Relaxed structures: Sn2Si4C3Ge3

A uniaxial stress strained Sn2Si4C3Ge3 along [1-100]. Positive strain is tensile. Indices refer to the conventional cell of the ordered crystal (P3m1). The atoms and the rest of the lattice relaxed, so that the only stress is the imposed one.

Sn2Si4C3Ge3 (P3m1), unstable to distortion according to a learned potential, relaxed in rev-vdW-DF2 (VASP):
{"group": "P3m1", "cell": {"a": 3.384, "c": 21.189}, "sites": [["C", "1a", 0, 0, 0.1412], ["C", "1a", 0, 0, 0.8284], ["C", "1c", "2/3", "1/3", 0.2588], ["Ge", "1a", 0, 0, 0.3998], ["Ge", "1c", "2/3", "1/3", 0.5762], ["Ge", "1c", "2/3", "1/3", 0.9932], ["Si", "1a", 0, 0, 0.051], ["Si", "1a", 0, 0, 0.2866], ["Si", "1c", "2/3", "1/3", 0.1687], ["Si", "1c", "2/3", "1/3", 0.4607], ["Sn", "1a", 0, 0, 0.7209], ["Sn", "1c", "2/3", "1/3", 0.8645]]}

Sn2Si4C3Ge3 (P3m1), -0.8% uniaxial strain along [1-100], relaxed in rev-vdW-DF2 (VASP):
{"group": "Cm", "cell": {"a": 5.814, "b": 3.392, "c": 21.197, "beta": 90.09}, "sites": [["C", "2a", 0.0001, 0, 0.8587], ["C", "2a", 0.0026, 0, 0.1718], ["C", "2a", 0.1654, 0.5, 0.7412], ["Ge", "2a", 0.1646, 0.5, 0.4238], ["Ge", "2a", 0.1661, 0.5, 0.0069], ["Ge", "2a", 0.4998, 0.5, 0.6002], ["Si", "2a", 0.0009, 0, 0.9489], ["Si", "2a", 0.1642, 0.5, 0.5392], ["Si", "2a", 0.1664, 0.5, 0.8313], ["Si", "2a", 0.4988, 0.5, 0.7134], ["Sn", "2a", 0.0034, 0, 0.2792], ["Sn", "2a", 0.1676, 0.5, 0.1354]]}

Sn2Si4C3Ge3 (P3m1), +0.8% uniaxial strain along [1-100], relaxed in rev-vdW-DF2 (VASP):
{"group": "Cm", "cell": {"a": 5.908, "b": 3.377, "c": 21.171, "beta": 90.06}, "sites": [["C", "2a", 0.0001, 0, 0.8589], ["C", "2a", 0.003, 0, 0.1714], ["C", "2a", 0.332, 0, 0.7412], ["Ge", "2a", 0.3305, 0, 0.4239], ["Ge", "2a", 0.3329, 0, 0.0067], ["Ge", "2a", 0.4993, 0.5, 0.6], ["Si", "2a", 0.001, 0, 0.9491], ["Si", "2a", 0.3304, 0, 0.5394], ["Si", "2a", 0.3333, 0, 0.8313], ["Si", "2a", 0.4986, 0.5, 0.7134], ["Sn", "2a", 0.004, 0, 0.2791], ["Sn", "2a", 0.3349, 0, 0.1356]]}

Sn2Si4C3Ge3 (P3m1), +1.6% uniaxial strain along [1-100], relaxed in rev-vdW-DF2 (VASP):
{"group": "Cm", "cell": {"a": 5.955, "b": 3.371, "c": 21.147, "beta": 90.25}, "sites": [["C", "2a", 0.0001, 0, 0.8589], ["C", "2a", 0.0069, 0, 0.1711], ["C", "2a", 0.3307, 0, 0.7412], ["Ge", "2a", 0.3263, 0, 0.424], ["Ge", "2a", 0.3329, 0, 0.0066], ["Ge", "2a", 0.4982, 0.5, 0.5999], ["Si", "2a", 0.0019, 0, 0.9492], ["Si", "2a", 0.327, 0, 0.5398], ["Si", "2a", 0.3332, 0, 0.8313], ["Si", "2a", 0.497, 0.5, 0.7133], ["Sn", "2a", 0.0086, 0, 0.2791], ["Sn", "2a", 0.3371, 0, 0.1355]]}

Sn2Si4C3Ge3 (P3m1), +1.6% uniaxial strain along [1-100], other dimensions held, relaxed in rev-vdW-DF2 (VASP):
{"group": "Cm", "cell": {"a": 5.955, "b": 3.384, "c": 21.193, "beta": 90.0}, "sites": [["C", "2a", 0.0035, 0, 0.1706], ["C", "2a", 0.3322, 0, 0.7413], ["C", "2a", 0.4999, 0.5, 0.8589], ["Ge", "2a", 0.0004, 0, 0.6002], ["Ge", "2a", 0.3305, 0, 0.4245], ["Ge", "2a", 0.3314, 0, 0.0064], ["Si", "2a", 0.0005, 0, 0.9492], ["Si", "2a", 0.3308, 0, 0.5403], ["Si", "2a", 0.3334, 0, 0.8314], ["Si", "2a", 0.4988, 0.5, 0.7135], ["Sn", "2a", 0.004, 0, 0.2785], ["Sn", "2a", 0.3347, 0, 0.1351]]}
